Relaxed structures: Cd3Se3O10

Biaxial strain was applied to Cd3Se3O10 in the (010) plane. Positive strain is tensile. The atoms and the rest of the lattice relaxed, so that the only stress is the imposed one.

Cd3Se3O10 (P21), relaxed in PBEsol (VASP):
{"group": "P2_1", "cell": {"a": 8.392, "b": 5.375, "c": 10.739, "beta": 108.67}, "sites": [["Cd", "2a", 0.0072, 0.2516, 0.8759], ["Cd", "2a", 0.0326, 0.2348, 0.3865], ["Cd", "2a", 0.3643, 0.2764, 0.1979], ["O", "2a", 0.0868, 0.8694, 0.8198], ["O", "2a", 0.1196, 0.6, 0.4943], ["O", "2a", 0.1561, 0.917, 0.3126], ["O", "2a", 0.1595, 0.5436, 0.022], ["O", "2a", 0.2187, 0.4095, 0.7824], ["O", "2a", 0.2194, 0.0158, 0.0507], ["O", "2a", 0.2509, 0.0867, 0.5902], ["O", "2a", 0.2646, 0.449, 0.339], ["O", "2a", 0.4663, 0.068, 0.8397], ["O", "2a", 0.476, 0.4633, 0.6802], ["Se", "2a", 0.2529, 0.7766, 0.9534], ["Se", "2a", 0.2731, 0.7112, 0.4329], ["Se", "2a", 0.3491, 0.2589, 0.7198]]}

Cd3Se3O10 (P21), -1.5% biaxial strain in the (010) plane, relaxed in PBEsol (VASP):
{"group": "P2_1", "cell": {"a": 8.266, "b": 5.437, "c": 10.578, "beta": 108.67}, "sites": [["Cd", "2a", 0.007, 0.2505, 0.8754], ["Cd", "2a", 0.0403, 0.2351, 0.3898], ["Cd", "2a", 0.3653, 0.2784, 0.1953], ["O", "2a", 0.0836, 0.8688, 0.8173], ["O", "2a", 0.1239, 0.5988, 0.4984], ["O", "2a", 0.1598, 0.9138, 0.3147], ["O", "2a", 0.1605, 0.5452, 0.0219], ["O", "2a", 0.2172, 0.4094, 0.7836], ["O", "2a", 0.2204, 0.0138, 0.0502], ["O", "2a", 0.2537, 0.0865, 0.5907], ["O", "2a", 0.2732, 0.4504, 0.3426], ["O", "2a", 0.467, 0.0715, 0.8442], ["O", "2a", 0.4794, 0.4619, 0.682], ["Se", "2a", 0.2537, 0.7765, 0.9513], ["Se", "2a", 0.2794, 0.7112, 0.4365], ["Se", "2a", 0.3504, 0.2601, 0.7216]]}

Cd3Se3O10 (P21), -3% biaxial strain in the (010) plane, relaxed in PBEsol (VASP):
{"group": "P2_1", "cell": {"a": 8.14, "b": 5.501, "c": 10.417, "beta": 108.67}, "sites": [["Cd", "2a", 0.0066, 0.2496, 0.875], ["Cd", "2a", 0.0469, 0.2354, 0.3927], ["Cd", "2a", 0.3666, 0.2807, 0.1925], ["O", "2a", 0.0802, 0.8691, 0.815], ["O", "2a", 0.1285, 0.5961, 0.5031], ["O", "2a", 0.1612, 0.547, 0.0216], ["O", "2a", 0.1622, 0.9101, 0.3174], ["O", "2a", 0.2167, 0.41, 0.7854], ["O", "2a", 0.2217, 0.0114, 0.0503], ["O", "2a", 0.2569, 0.0857, 0.5921], ["O", "2a", 0.2814, 0.4521, 0.3456], ["O", "2a", 0.4683, 0.0755, 0.8493], ["O", "2a", 0.4835, 0.4603, 0.6838], ["Se", "2a", 0.2545, 0.7768, 0.9494], ["Se", "2a", 0.2854, 0.7105, 0.4401], ["Se", "2a", 0.3524, 0.2615, 0.7236]]}

Cd3Se3O10 (P21), -4.5% biaxial strain in the (010) plane, relaxed in PBEsol (VASP):
{"group": "P2_1", "cell": {"a": 8.014, "b": 5.569, "c": 10.256, "beta": 108.67}, "sites": [["Cd", "2a", 0.0064, 0.2491, 0.8748], ["Cd", "2a", 0.0527, 0.2351, 0.3952], ["Cd", "2a", 0.3687, 0.2826, 0.19], ["O", "2a", 0.0767, 0.87, 0.8129], ["O", "2a", 0.1323, 0.5925, 0.5074], ["O", "2a", 0.1616, 0.5497, 0.0212], ["O", "2a", 0.1635, 0.906, 0.3203], ["O", "2a", 0.2167, 0.4111, 0.7871], ["O", "2a", 0.2236, 0.0094, 0.0506], ["O", "2a", 0.2605, 0.0844, 0.5937], ["O", "2a", 0.2892, 0.4538, 0.348], ["O", "2a", 0.4698, 0.0797, 0.8544], ["O", "2a", 0.4878, 0.4586, 0.6851], ["Se", "2a", 0.2554, 0.7776, 0.9474], ["Se", "2a", 0.2906, 0.7092, 0.4435], ["Se", "2a", 0.3547, 0.2629, 0.7256]]}

Cd3Se3O10 (P21), -4.5% biaxial strain in the (010) plane, other dimensions held, relaxed in PBEsol (VASP):
{"group": "P2_1", "cell": {"a": 8.014, "b": 5.374, "c": 10.256, "beta": 108.67}, "sites": [["Cd", "2a", 0.0026, 0.7516, 0.1265], ["Cd", "2a", 0.048, 0.233, 0.3936], ["Cd", "2a", 0.372, 0.2848, 0.1902], ["O", "2a", 0.0736, 0.8698, 0.8151], ["O", "2a", 0.1322, 0.5971, 0.5025], ["O", "2a", 0.166, 0.5375, 0.0217], ["O", "2a", 0.1755, 0.9154, 0.3185], ["O", "2a", 0.2026, 0.4198, 0.7778], ["O", "2a", 0.2253, 0.0063, 0.0523], ["O", "2a", 0.2532, 0.0707, 0.596], ["O", "2a", 0.299, 0.4475, 0.3528], ["O", "2a", 0.4626, 0.086, 0.8576], ["O", "2a", 0.4801, 0.461, 0.6814], ["Se", "2a", 0.2566, 0.7741, 0.946], ["Se", "2a", 0.2979, 0.7135, 0.4452], ["Se", "2a", 0.3459, 0.2637, 0.7237]]}
